Relaxed structures: Ca2Pd4SiGeAs2

In Ca2Pd4SiGeAs2, every As atom was replaced by P, Sb or Bi. Each began in the structure of Ca2Pd4SiGeAs2, and the atoms and the lattice relaxed within its symmetry.

Ca2Pd4SiGeAs2 (Amm2), relaxed in PBEsol (our DFT code):
{"group": "Amm2", "cell": {"a": 6.027, "b": 5.966, "c": 10.03}, "sites": [["As", "2a", 0, 0, 0.6199], ["As", "2b", 0.5, 0, 0.1095], ["Ca", "2a", 0, 0, 0.9993], ["Ca", "2b", 0.5, 0, 0.5012], ["Ge", "2a", 0, 0, 0.376], ["Pd", "8f", 0.257, 0.2467, 0.7532], ["Si", "2b", 0.5, 0, 0.8724]]}

Ca2Pd4SiGeAs2 (Amm2), relaxed in BEEF-vdW (VASP):
{"group": "Amm2", "cell": {"a": 6.171, "b": 6.115, "c": 10.205}, "sites": [["As", "2a", 0, 0, 0.6184], ["As", "2b", 0.5, 0, 0.107], ["Ca", "2a", 0, 0, 0.9991], ["Ca", "2b", 0.5, 0, 0.5012], ["Ge", "2a", 0, 0, 0.3756], ["Pd", "8f", 0.2578, 0.2455, 0.7544], ["Si", "2b", 0.5, 0, 0.8724]]}

Ca2Pd4SiGeAs2 (Amm2), relaxed in r2SCAN-L (VASP):
{"group": "Amm2", "cell": {"a": 6.057, "b": 6.009, "c": 10.249}, "sites": [["As", "2a", 0, 0, 0.6151], ["As", "2b", 0.5, 0, 0.1051], ["Ca", "2a", 0, 0, 0.9997], ["Ca", "2b", 0.5, 0, 0.5014], ["Ge", "2a", 0, 0, 0.3766], ["Pd", "8f", 0.2573, 0.2457, 0.7546], ["Si", "2b", 0.5, 0, 0.8745]]}

Ca2Pd4SiGeAs2 (Amm2), relaxed in HSE06 (our DFT code):
{"group": "Amm2", "cell": {"a": 6.106, "b": 6.035, "c": 9.99}, "sites": [["As", "2a", 0, 0, 0.6206], ["As", "2b", 0.5, 0, 0.1094], ["Ca", "2a", 0, 0, 0.9994], ["Ca", "2b", 0.5, 0, 0.5013], ["Ge", "2a", 0, 0, 0.3758], ["Pd", "8f", 0.2576, 0.2457, 0.7533], ["Si", "2b", 0.5, 0, 0.8712]]}

Ca2Pd4SiGeP2 (Amm2), relaxed in BEEF-vdW (VASP):
{"group": "Amm2", "cell": {"a": 6.025, "b": 5.994, "c": 9.95}, "sites": [["Ca", "2a", 0, 0, 0.0012], ["Ca", "2b", 0.5, 0, 0.5021], ["Ge", "2a", 0, 0, 0.3857], ["P", "2a", 0, 0, 0.6203], ["P", "2b", 0.5, 0, 0.107], ["Pd", "8f", 0.2562, 0.2462, 0.7484], ["Si", "2b", 0.5, 0, 0.881]]}

Ca2Pd4SiGeP2 (Amm2), relaxed in r2SCAN (our DFT code):
{"group": "Amm2", "cell": {"a": 5.919, "b": 5.904, "c": 9.902}, "sites": [["Ca", "2a", 0, 0, 0.0014], ["Ca", "2b", 0.5, 0, 0.5027], ["Ge", "2a", 0, 0, 0.3853], ["P", "2a", 0, 0, 0.6193], ["P", "2b", 0.5, 0, 0.1074], ["Pd", "8f", 0.2555, 0.2465, 0.7487], ["Si", "2b", 0.5, 0, 0.8802]]}

Ca2Pd4SiGeP2 (Amm2), relaxed in HSE06 (our DFT code):
{"group": "Amm2", "cell": {"a": 5.959, "b": 5.93, "c": 9.796}, "sites": [["Ca", "2a", 0, 0, 0.0014], ["Ca", "2b", 0.5, 0, 0.5024], ["Ge", "2a", 0, 0, 0.3851], ["P", "2a", 0, 0, 0.6212], ["P", "2b", 0.5, 0, 0.1088], ["Pd", "8f", 0.2558, 0.2461, 0.7482], ["Si", "2b", 0.5, 0, 0.8795]]}

Ca2Pd4SiGeSb2 (Amm2), relaxed in BEEF-vdW (VASP):
{"group": "Amm2", "cell": {"a": 6.398, "b": 6.305, "c": 10.539}, "sites": [["Ca", "2a", 0, 0, 0.9911], ["Ca", "2b", 0.5, 0, 0.4956], ["Ge", "2a", 0, 0, 0.3648], ["Pd", "8f", 0.26, 0.2446, 0.7607], ["Sb", "2a", 0, 0, 0.6209], ["Sb", "2b", 0.5, 0, 0.1125], ["Si", "2b", 0.5, 0, 0.8632]]}

Ca2Pd4SiGeSb2 (Amm2), relaxed in r2SCAN (our DFT code):
{"group": "Amm2", "cell": {"a": 6.278, "b": 6.17, "c": 10.503}, "sites": [["Ca", "2a", 0, 0, 0.9903], ["Ca", "2b", 0.5, 0, 0.4949], ["Ge", "2a", 0, 0, 0.3668], ["Pd", "8f", 0.2592, 0.2457, 0.7606], ["Sb", "2a", 0, 0, 0.6207], ["Sb", "2b", 0.5, 0, 0.1123], ["Si", "2b", 0.5, 0, 0.8636]]}

Ca2Pd4SiGeSb2 (Amm2), relaxed in HSE06 (our DFT code):
{"group": "Amm2", "cell": {"a": 6.321, "b": 6.217, "c": 10.353}, "sites": [["Ca", "2a", 0, 0, 0.9921], ["Ca", "2b", 0.5, 0, 0.4965], ["Ge", "2a", 0, 0, 0.3653], ["Pd", "8f", 0.2596, 0.2453, 0.7598], ["Sb", "2a", 0, 0, 0.6225], ["Sb", "2b", 0.5, 0, 0.1135], ["Si", "2b", 0.5, 0, 0.8616]]}

Ca2Pd4SiGeBi2 (Amm2), relaxed in BEEF-vdW (VASP):
{"group": "Amm2", "cell": {"a": 6.541, "b": 6.39, "c": 10.817}, "sites": [["Bi", "2a", 0, 0, 0.62], ["Bi", "2b", 0.5, 0, 0.1112], ["Ca", "2a", 0, 0, 0.9825], ["Ca", "2b", 0.5, 0, 0.4904], ["Ge", "2a", 0, 0, 0.3574], ["Pd", "8f", 0.2617, 0.245, 0.7683], ["Si", "2b", 0.5, 0, 0.8563]]}

Ca2Pd4SiGeBi2 (Amm2), relaxed in r2SCAN (our DFT code):
{"group": "Amm2", "cell": {"a": 6.384, "b": 6.227, "c": 10.795}, "sites": [["Bi", "2a", 0, 0, 0.3796], ["Bi", "2b", 0.5, 0, 0.8892], ["Ca", "2a", 0, 0, 0.0177], ["Ca", "2b", 0.5, 0, 0.51], ["Ge", "2a", 0, 0, 0.6385], ["Pd", "8f", 0.2606, 0.2464, 0.2329], ["Si", "2b", 0.5, 0, 0.1424]]}

Ca2Pd4SiGeBi2 (Amm2), relaxed in HSE06 (our DFT code):
{"group": "Amm2", "cell": {"a": 6.437, "b": 6.312, "c": 10.562}, "sites": [["Bi", "2a", 0, 0, 0.6213], ["Bi", "2b", 0.5, 0, 0.1127], ["Ca", "2a", 0, 0, 0.9865], ["Ca", "2b", 0.5, 0, 0.493], ["Ge", "2a", 0, 0, 0.3575], ["Pd", "8f", 0.261, 0.2452, 0.7663], ["Si", "2b", 0.5, 0, 0.8546]]}

Ca2Pd4SiGeSb2 (Amm2), held on the lattice of Ca2Pd4SiGeAs2, relaxed in PBEsol (our DFT code):
{"group": "Amm2", "cell": {"a": 6.027, "b": 5.966, "c": 10.029}, "sites": [["Ca", "2a", 0, 0, 0.9936], ["Ca", "2b", 0.5, 0, 0.4969], ["Ge", "2a", 0, 0, 0.3691], ["Pd", "8f", 0.2572, 0.2481, 0.7598], ["Sb", "2a", 0, 0, 0.6183], ["Sb", "2b", 0.5, 0, 0.1092], ["Si", "2b", 0.5, 0, 0.8645]]}

Ca2Pd4SiGeSb2 (Amm2), held on the lattice of Ca2Pd4SiGeAs2, relaxed in BEEF-vdW (VASP):
{"group": "Amm2", "cell": {"a": 6.172, "b": 6.116, "c": 10.201}, "sites": [["Ca", "2a", 0, 0, 0.9934], ["Ca", "2b", 0.5, 0, 0.4965], ["Ge", "2a", 0, 0, 0.368], ["Pd", "8f", 0.258, 0.2468, 0.7602], ["Sb", "2a", 0, 0, 0.6182], ["Sb", "2b", 0.5, 0, 0.1095], ["Si", "2b", 0.5, 0, 0.8647]]}

Ca2Pd4SiGeSb2 (Amm2), held on the lattice of Ca2Pd4SiGeAs2, relaxed in r2SCAN (our DFT code):
{"group": "Amm2", "cell": {"a": 6.045, "b": 5.992, "c": 10.152}, "sites": [["Ca", "2a", 0, 0, 0.9926], ["Ca", "2b", 0.5, 0, 0.4961], ["Ge", "2a", 0, 0, 0.37], ["Pd", "8f", 0.2573, 0.2476, 0.76], ["Sb", "2a", 0, 0, 0.6177], ["Sb", "2b", 0.5, 0, 0.1089], ["Si", "2b", 0.5, 0, 0.8655]]}

Ca2Pd4SiGeSb2 (Amm2), held on the lattice of Ca2Pd4SiGeAs2, relaxed in HSE06 (our DFT code):
{"group": "Amm2", "cell": {"a": 6.107, "b": 6.033, "c": 9.996}, "sites": [["Ca", "2a", 0, 0, 0.9941], ["Ca", "2b", 0.5, 0, 0.4975], ["Ge", "2a", 0, 0, 0.368], ["Pd", "8f", 0.2578, 0.2475, 0.7595], ["Sb", "2a", 0, 0, 0.6199], ["Sb", "2b", 0.5, 0, 0.1102], ["Si", "2b", 0.5, 0, 0.8631]]}
